Co2PtNi9 (P-3m1)

This crystal was modelled from Fe2PtNi9 (P-3m1; itself made from Ni3Fe by substitution) by replacing Fe by Co.

Method
We optimised the atoms and lattice with plane-wave PBE in VASP, keeping the symmetry. For comparison we relaxed it with the machine-learned potential PET-OMat-S.

Computing times, on virtual CPUs of a shared server
Method | k-points | One run
PBE (VASP) | 7×7×5 | 4.3 min on 2 CPUs
PET-OMat-S | n/a | under 1 s on 1 CPU
One run is the wall time to compute the 12-atom cell from scratch, at fixed geometry with those k-points, plus any analysis of its bands, orbitals and charges, which differs between methods.

The density of states is a broadened average over interpolated bands, and can be 20% or more from the value at the Fermi level itself. The spins were started parallel, and another order may lie lower.

Properties
Formation energy (eV/atom): PBE gives −0.009, PET-OMat-S gives −0.009
Spin moment per atom (μB): PBE gives 0.79
Volume per atom (Å³): PBE gives 11.36, PET-OMat-S gives 11.27
Bulk modulus (GPa): PET-OMat-S gives 198
Density of states within 0.4 eV of E_F (states/eV per atom): PBE gives 1.43

It has no band gap in PBE, and the states at the Fermi level are mainly Ni d and Co d.

Stability
At 0 K, PET-OMat-S finds no imaginary vibration in a supercell of 48 atoms.

Structure
The crystal is trigonal, P-3m1 (No. 164), with a = 5.050 Å, c = 6.173 Å. Its sites are Co 2d (1/3, 2/3, 0.165); Ni 6i (0.3394, 0.1697, 0.160), 3f (0, 1/2, 1/2); Pt 1b (0, 0, 1/2).